Relaxed structures: Lu

A uniaxial stress strained pure Lu along [0001]. Positive strain is tensile. The atoms and the rest of the lattice relaxed, so that the only stress is the imposed one.

Lu (P63/mmc), -0.75% uniaxial strain along [0001], relaxed in PBE (GPAW):
{"group": "P6_3/mmc", "cell": {"a": 3.507, "c": 5.428}, "sites": [["Lu", "2c", "1/3", "2/3", 0.25]]}

Lu (P63/mmc), -1.5% uniaxial strain along [0001], relaxed in PBE (GPAW):
{"group": "P6_3/mmc", "cell": {"a": 3.512, "c": 5.386}, "sites": [["Lu", "2c", "1/3", "2/3", 0.25]]}

Lu (P63/mmc), -2.25% uniaxial strain along [0001], relaxed in PBE (GPAW):
{"group": "P6_3/mmc", "cell": {"a": 3.517, "c": 5.345}, "sites": [["Lu", "2c", "1/3", "2/3", 0.25]]}

Lu (P63/mmc), -2.25% uniaxial strain along [0001], relaxed in r2SCAN (VASP):
{"group": "P6_3/mmc", "cell": {"a": 3.52, "c": 5.347}, "sites": [["Lu", "2c", "1/3", "2/3", 0.25]]}

Lu (P63/mmc), -2.25% uniaxial strain along [0001], other dimensions held, relaxed in PBE (GPAW):
{"group": "P6_3/mmc", "cell": {"a": 3.503, "c": 5.345}, "sites": [["Lu", "2c", "1/3", "2/3", 0.25]]}
